Relaxed structures: IrAgCu2Al4

One point defect at a time was put into IrAgCu2Al4: Al-on-Cu antisite (13-fold site); Al-on-Ag antisite; Al-on-Ir antisite. The perfect cell has 32 atoms. Its lattice was held, and the atoms relaxed.

IrAgCu2Al4 (P3m1), relaxed in r2SCAN+SOC:
{"group": "P3m1", "cell": {"a": 4.196, "c": 7.843}, "sites": [["Ag", "1c", "2/3", "1/3", 0.7763], ["Al", "1a", 0, 0, 0.3072], ["Al", "1b", "1/3", "2/3", 0.5641], ["Al", "1b", "1/3", "2/3", 0.9203], ["Al", "1c", "2/3", "1/3", 0.1105], ["Cu", "1a", 0, 0, 0.6485], ["Cu", "1c", "2/3", "1/3", 0.4355], ["Ir", "1b", "1/3", "2/3", 0.2376]]}

A neutral Al-on-Cu antisite (13-fold site) in IrAgCu2Al4 (P3m1), 32-atom cell, relaxed in r2SCAN:
{"group": "P3m1", "cell": {"a": 8.393, "c": 7.844}, "sites": [["Ag", "1b", "1/3", "2/3", 0.7729], ["Ag", "3d", 0.3264, 0.1632, 0.7755], ["Al", "1a", 0, 0, 0.5646], ["Al", "1a", 0, 0, 0.9221], ["Al", "1b", "1/3", "2/3", 0.1086], ["Al", "1c", "2/3", "1/3", 0.3033], ["Al", "1c", "2/3", "1/3", 0.706], ["Al", "3d", 0.0041, 0.5021, 0.9178], ["Al", "3d", 0.0075, 0.5037, 0.5587], ["Al", "3d", 0.1667, 0.3334, 0.304], ["Al", "3d", 0.3337, 0.1669, 0.1096], ["Cu", "1b", "1/3", "2/3", 0.4297], ["Cu", "3d", 0.1668, 0.3336, 0.6497], ["Cu", "3d", 0.3343, 0.1671, 0.4348], ["Ir", "1a", 0, 0, 0.2383], ["Ir", "3d", 0.5003, 0.0006, 0.2347]]}

A neutral Al-on-Cu antisite (13-fold site) in IrAgCu2Al4 (P3m1), 32-atom cell, relaxed in PBEsol:
{"group": "P3m1", "cell": {"a": 8.371, "c": 7.83}, "sites": [["Ag", "1c", "2/3", "1/3", 0.7718], ["Ag", "3d", 0.1703, 0.3405, 0.774], ["Al", "1a", 0, 0, 0.3023], ["Al", "1a", 0, 0, 0.7135], ["Al", "1b", "1/3", "2/3", 0.5641], ["Al", "1b", "1/3", "2/3", 0.9213], ["Al", "1c", "2/3", "1/3", 0.1083], ["Al", "3d", 0, 0.5, 0.3039], ["Al", "3d", 0.1664, 0.3328, 0.108], ["Al", "3d", 0.3393, 0.1696, 0.9176], ["Al", "3d", 0.3404, 0.1702, 0.5588], ["Cu", "1c", "2/3", "1/3", 0.4295], ["Cu", "3d", 0.1664, 0.3327, 0.4338], ["Cu", "3d", 0.5002, 0.0004, 0.652], ["Ir", "1b", "1/3", "2/3", 0.2384], ["Ir", "3d", 0.3327, 0.1663, 0.2355]]}

A neutral Al-on-Cu antisite (13-fold site) in IrAgCu2Al4 (P3m1), 32-atom cell, relaxed in r2SCAN+SOC:
{"group": "P3m1", "cell": {"a": 8.391, "c": 7.843}, "sites": [["Ag", "1b", "1/3", "2/3", 0.7727], ["Ag", "3d", 0.3401, 0.17, 0.7753], ["Al", "1a", 0, 0, 0.3024], ["Al", "1a", 0, 0, 0.7062], ["Al", "1b", "1/3", "2/3", 0.1087], ["Al", "1c", "2/3", "1/3", 0.5645], ["Al", "1c", "2/3", "1/3", 0.922], ["Al", "3d", 0.0001, 0.5, 0.3038], ["Al", "3d", 0.1687, 0.3375, 0.9178], ["Al", "3d", 0.1705, 0.3409, 0.5586], ["Al", "3d", 0.333, 0.1665, 0.1097], ["Cu", "1b", "1/3", "2/3", 0.4296], ["Cu", "3d", 0.0002, 0.5001, 0.6506], ["Cu", "3d", 0.3324, 0.1662, 0.4347], ["Ir", "1c", "2/3", "1/3", 0.2383], ["Ir", "3d", 0.1664, 0.3328, 0.2347]]}

A neutral Al-on-Ag antisite in IrAgCu2Al4 (P3m1), 32-atom cell, relaxed in r2SCAN:
{"group": "P3m1", "cell": {"a": 8.393, "c": 7.844}, "sites": [["Ag", "3d", 0.1679, 0.3359, 0.7744], ["Al", "1a", 0, 0, 0.3057], ["Al", "1b", "1/3", "2/3", 0.5663], ["Al", "1b", "1/3", "2/3", 0.9204], ["Al", "1c", "2/3", "1/3", 0.1074], ["Al", "1c", "2/3", "1/3", 0.7595], ["Al", "3d", 0.0005, 0.5002, 0.3076], ["Al", "3d", 0.1674, 0.3348, 0.11], ["Al", "3d", 0.3271, 0.1635, 0.9176], ["Al", "3d", 0.3296, 0.1648, 0.5621], ["Cu", "1a", 0, 0, 0.6586], ["Cu", "1c", "2/3", "1/3", 0.4386], ["Cu", "3d", 0.1669, 0.3338, 0.4334], ["Cu", "3d", 0.5044, 0.0089, 0.6612], ["Ir", "1b", "1/3", "2/3", 0.2383], ["Ir", "3d", 0.3347, 0.1673, 0.2355]]}

A neutral Al-on-Ag antisite in IrAgCu2Al4 (P3m1), 32-atom cell, relaxed in PBEsol:
{"group": "P3m1", "cell": {"a": 8.371, "c": 7.83}, "sites": [["Ag", "3d", 0.329, 0.1645, 0.7729], ["Al", "1a", 0, 0, 0.5665], ["Al", "1a", 0, 0, 0.9203], ["Al", "1b", "1/3", "2/3", 0.1066], ["Al", "1b", "1/3", "2/3", 0.7598], ["Al", "1c", "2/3", "1/3", 0.306], ["Al", "3d", 0.1666, 0.3332, 0.3074], ["Al", "3d", 0.3315, 0.1657, 0.1088], ["Al", "3d", 0.5027, 0.0054, 0.5617], ["Al", "3d", 0.5041, 0.0083, 0.9169], ["Cu", "1b", "1/3", "2/3", 0.4388], ["Cu", "1c", "2/3", "1/3", 0.6672], ["Cu", "3d", 0.1717, 0.3434, 0.6627], ["Cu", "3d", 0.3324, 0.1662, 0.4322], ["Ir", "1a", 0, 0, 0.2393], ["Ir", "3d", 0.001, 0.5005, 0.2358]]}

A neutral Al-on-Ag antisite in IrAgCu2Al4 (P3m1), 32-atom cell, relaxed in r2SCAN+SOC:
{"group": "P3m1", "cell": {"a": 8.391, "c": 7.843}, "sites": [["Ag", "3d", 0.0025, 0.5012, 0.7742], ["Al", "1a", 0, 0, 0.1076], ["Al", "1a", 0, 0, 0.7593], ["Al", "1b", "1/3", "2/3", 0.5662], ["Al", "1b", "1/3", "2/3", 0.9204], ["Al", "1c", "2/3", "1/3", 0.3051], ["Al", "3d", 0.0015, 0.5007, 0.11], ["Al", "3d", 0.1668, 0.3337, 0.3071], ["Al", "3d", 0.3369, 0.1685, 0.5618], ["Al", "3d", 0.3394, 0.1697, 0.9175], ["Cu", "1a", 0, 0, 0.4385], ["Cu", "1c", "2/3", "1/3", 0.6594], ["Cu", "3d", 0.0004, 0.5002, 0.4332], ["Cu", "3d", 0.1622, 0.3243, 0.6624], ["Ir", "1b", "1/3", "2/3", 0.2385], ["Ir", "3d", 0.3321, 0.166, 0.2353]]}

A neutral Al-on-Ir antisite in IrAgCu2Al4 (P3m1), 32-atom cell, relaxed in r2SCAN:
{"group": "P3m1", "cell": {"a": 8.393, "c": 7.844}, "sites": [["Ag", "1b", "1/3", "2/3", 0.7772], ["Ag", "3d", 0.3258, 0.1629, 0.7739], ["Al", "1a", 0, 0, 0.2398], ["Al", "1a", 0, 0, 0.5765], ["Al", "1a", 0, 0, 0.9211], ["Al", "1b", "1/3", "2/3", 0.109], ["Al", "1c", "2/3", "1/3", 0.3314], ["Al", "3d", 0.0027, 0.5014, 0.9135], ["Al", "3d", 0.1739, 0.3477, 0.315], ["Al", "3d", 0.3508, 0.1754, 0.1048], ["Al", "3d", 0.5042, 0.0084, 0.5619], ["Cu", "1b", "1/3", "2/3", 0.4419], ["Cu", "1c", "2/3", "1/3", 0.6785], ["Cu", "3d", 0.1693, 0.3386, 0.6443], ["Cu", "3d", 0.319, 0.1595, 0.4279], ["Ir", "3d", 0.5013, 0.0025, 0.2335]]}

A neutral Al-on-Ir antisite in IrAgCu2Al4 (P3m1), 32-atom cell, relaxed in PBEsol:
{"group": "P3m1", "cell": {"a": 8.371, "c": 7.83}, "sites": [["Ag", "1c", "2/3", "1/3", 0.777], ["Ag", "3d", 0.171, 0.3421, 0.7724], ["Al", "1a", 0, 0, 0.3323], ["Al", "1b", "1/3", "2/3", 0.2404], ["Al", "1b", "1/3", "2/3", 0.577], ["Al", "1b", "1/3", "2/3", 0.9215], ["Al", "1c", "2/3", "1/3", 0.1083], ["Al", "3d", 0.1575, 0.315, 0.1032], ["Al", "3d", 0.3234, 0.1617, 0.5621], ["Al", "3d", 0.336, 0.168, 0.9129], ["Al", "3d", 0.5071, 0.0142, 0.3148], ["Cu", "1a", 0, 0, 0.6858], ["Cu", "1c", "2/3", "1/3", 0.4424], ["Cu", "3d", 0.1741, 0.3482, 0.4269], ["Cu", "3d", 0.5031, 0.0062, 0.6452], ["Ir", "3d", 0.3304, 0.1652, 0.2343]]}

A neutral Al-on-Ir antisite in IrAgCu2Al4 (P3m1), 32-atom cell, relaxed in r2SCAN+SOC:
{"group": "P3m1", "cell": {"a": 8.391, "c": 7.843}, "sites": [["Ag", "1c", "2/3", "1/3", 0.7771], ["Ag", "3d", 0.163, 0.3261, 0.774], ["Al", "1a", 0, 0, 0.2396], ["Al", "1a", 0, 0, 0.5761], ["Al", "1a", 0, 0, 0.9209], ["Al", "1b", "1/3", "2/3", 0.3306], ["Al", "1c", "2/3", "1/3", 0.1092], ["Al", "3d", 0.0083, 0.5041, 0.5619], ["Al", "3d", 0.1756, 0.3512, 0.1049], ["Al", "3d", 0.3477, 0.1739, 0.3147], ["Al", "3d", 0.5015, 0.0031, 0.9137], ["Cu", "1b", "1/3", "2/3", 0.6777], ["Cu", "1c", "2/3", "1/3", 0.4418], ["Cu", "3d", 0.1595, 0.3191, 0.428], ["Cu", "3d", 0.3384, 0.1692, 0.6448], ["Ir", "3d", 0.0024, 0.5012, 0.2337]]}
